Relaxed structures: Mg2ZnAs2

In Mg2ZnAs2, every Mg atom was replaced by Be or Sr. Each began in the structure of Mg2ZnAs2, and the atoms and the lattice relaxed within its symmetry.

Mg2ZnAs2 (P3m1), relaxed in PBEsol (Quantum ESPRESSO):
{"group": "P3m1", "cell": {"a": 4.131, "c": 6.694}, "sites": [["As", "1a", 0, 0, 0.1416], ["As", "1b", "1/3", "2/3", 0.6051], ["Mg", "1b", "1/3", "2/3", 0.9992], ["Mg", "1c", "2/3", "1/3", 0.3638], ["Zn", "1a", 0, 0, 0.7382]]}

Mg2ZnAs2 (P3m1), relaxed in vdW-DF-cx (SIESTA):
{"group": "P3m1", "cell": {"a": 4.169, "c": 6.731}, "sites": [["As", "1a", 0, 0, 0.1414], ["As", "1b", "1/3", "2/3", 0.6044], ["Mg", "1b", "1/3", "2/3", 0.9984], ["Mg", "1c", "2/3", "1/3", 0.3645], ["Zn", "1a", 0, 0, 0.7391]]}

Be2ZnAs2 (P3m1), relaxed in r2SCAN (VASP):
{"group": "P3m1", "cell": {"a": 3.785, "c": 7.388}, "sites": [["As", "1a", 0, 0, 0.0488], ["As", "1b", "1/3", "2/3", 0.5037], ["Be", "1b", "1/3", "2/3", 0.0623], ["Be", "1c", "2/3", "1/3", 0.5021], ["Zn", "1a", 0, 0, 0.7309]]}

Sr2ZnAs2 (P3m1), relaxed in r2SCAN (VASP):
{"group": "P3m1", "cell": {"a": 4.408, "c": 8.81}, "sites": [["As", "1a", 0, 0, 0.1791], ["As", "1b", "1/3", "2/3", 0.6378], ["Sr", "1b", "1/3", "2/3", 0.0028], ["Sr", "1c", "2/3", "1/3", 0.3721], ["Zn", "1a", 0, 0, 0.656]]}

Sr2ZnAs2 (P3m1), relaxed in vdW-DF-cx (SIESTA):
{"group": "P3m1", "cell": {"a": 4.4, "c": 8.565}, "sites": [["As", "1a", 0, 0, 0.1773], ["As", "1b", "1/3", "2/3", 0.6323], ["Sr", "1b", "1/3", "2/3", 0.9988], ["Sr", "1c", "2/3", "1/3", 0.3743], ["Zn", "1a", 0, 0, 0.6652]]}
